Relaxed structures: MgPtAgGa

Films of MgPtAgGa with (110) faces were cut to different thicknesses. Each has the bulk's composition, and bare surfaces. The in-plane lattice was held at the bulk's, and all atoms relaxed.

The (110) surface of MgPtAgGa (F-43m), 4.5 Å film, relaxed in r2SCAN:
8
Lattice="6.3234 0 0 0 4.4713 0 0 0 15.2267" pbc="T T F"
Mg 3.387 2.236 6.261
Ag 1.402 0 6.377
Ga 6.157 2.236 6.622
Pt 4.863 0 6.936
Pt 1.701 2.236 8.291
Ga 2.995 0 8.605
Ag 4.564 2.236 8.85
Mg 0.225 0 8.966

The (110) surface of MgPtAgGa (F-43m), 4.5 Å film, relaxed in PBEsol:
8
Lattice="6.2953 0 0 0 4.4515 0 0 0 15.2267" pbc="T T F"
Mg 3.344 2.226 6.23
Ag 1.399 0 6.427
Ga 6.149 2.226 6.6
Pt 4.847 0 6.914
Pt 1.699 2.226 8.313
Ga 3.001 0 8.627
Ag 4.547 2.226 8.799
Mg 0.196 0 8.997

The (110) surface of MgPtAgGa (F-43m), 6.7 Å film, relaxed in r2SCAN:
12
Lattice="6.3234 0 0 0 4.4713 0 0 0 17.4534" pbc="T T F"
Ag 1.489 0 6.302
Mg 3.228 2.236 6.288
Ga 6.248 2.236 6.536
Pt 4.771 0 6.742
Mg 0.151 0 8.727
Ga 3.106 0 8.727
Pt 1.687 2.236 8.727
Ag 4.685 2.236 8.727
Pt 4.771 0 10.711
Ga 6.248 2.236 10.917
Ag 1.489 0 11.152
Mg 3.228 2.236 11.165

The (110) surface of MgPtAgGa (F-43m), 6.7 Å film, relaxed in PBEsol:
12
Lattice="6.2953 0 0 0 4.4515 0 0 0 17.4534" pbc="T T F"
Mg 3.213 2.226 6.269
Ag 1.5 0 6.375
Ga 6.226 2.226 6.553
Pt 4.75 0 6.738
Mg 0.127 0 8.727
Ga 3.094 0 8.727
Pt 1.673 2.226 8.727
Ag 4.644 2.226 8.727
Pt 4.75 0 10.715
Ga 6.226 2.226 10.901
Ag 1.5 0 11.078
Mg 3.213 2.226 11.184

The (110) surface of MgPtAgGa (F-43m), 8.9 Å film, relaxed in r2SCAN:
16
Lattice="6.3234 0 0 0 4.4713 0 0 0 19.6801" pbc="T T F"
Ag 1.28 0 5.911
Ga 6.049 2.236 6.205
Mg 3.007 2.236 6.488
Pt 4.748 0 6.672
Mg 0.316 0 8.514
Ga 3.184 0 8.634
Ag 4.88 2.236 8.691
Pt 1.829 2.236 9.05
Pt 4.99 0 10.631
Ag 1.719 0 10.989
Ga 0.022 2.236 11.047
Mg 3.478 2.236 11.166
Pt 1.586 2.236 13.008
Mg 6.169 0 13.192
Ga 2.888 0 13.475
Ag 4.441 2.236 13.769

The (110) surface of MgPtAgGa (F-43m), 8.9 Å film, relaxed in PBEsol:
16
Lattice="6.2953 0 0 0 4.4515 0 0 0 19.6801" pbc="T T F"
Ag 1.415 0 6.296
Mg 3.159 2.226 6.395
Ga 6.179 2.226 6.44
Pt 4.768 0 6.699
Ga 3.112 0 8.608
Mg 0.117 0 8.698
Pt 1.665 2.226 8.844
Ag 4.766 2.226 8.758
Pt 4.813 0 10.836
Ag 1.619 0 10.922
Mg 3.265 2.226 10.982
Ga 6.26 2.226 11.072
Pt 1.62 2.226 12.981
Ga 3.031 0 13.24
Mg 0.011 0 13.285
Ag 4.563 2.226 13.384

The (110) surface of MgPtAgGa (F-43m), 11.1 Å film, relaxed in r2SCAN:
20
Lattice="6.3234 0 0 0 4.4713 0 0 0 21.9068" pbc="T T F"
Ag 1.311 0 6.105
Ga 6.102 2.236 6.223
Mg 3.083 2.236 6.363
Pt 4.768 0 6.643
Ga 3.05 0 8.462
Mg 0.124 0 8.682
Ag 4.795 2.236 8.66
Pt 1.721 2.236 8.904
Ag 1.771 0 10.953
Pt 4.951 0 10.953
Ga 0.065 2.236 10.953
Mg 3.376 2.236 10.953
Pt 1.721 2.236 13.003
Mg 0.124 0 13.225
Ag 4.795 2.236 13.246
Ga 3.05 0 13.445
Pt 4.768 0 15.264
Mg 3.083 2.236 15.543
Ga 6.102 2.236 15.683
Ag 1.311 0 15.802

The (110) surface of MgPtAgGa (F-43m), 11.1 Å film, relaxed in PBEsol:
20
Lattice="6.2953 0 0 0 4.4515 0 0 0 21.9068" pbc="T T F"
Ag 1.394 0 6.34
Mg 3.158 2.226 6.345
Ga 6.171 2.226 6.408
Pt 4.775 0 6.689
Ga 3.081 0 8.563
Ag 4.724 2.226 8.718
Mg 0.071 0 8.76
Pt 1.639 2.226 8.819
Ag 1.698 0 10.953
Pt 4.804 0 10.953
Ga 0.04 2.226 10.953
Mg 3.24 2.226 10.953
Mg 0.071 0 13.147
Pt 1.639 2.226 13.088
Ag 4.724 2.226 13.189
Ga 3.081 0 13.344
Pt 4.775 0 15.218
Ga 6.171 2.226 15.499
Ag 1.394 0 15.567
Mg 3.158 2.226 15.562
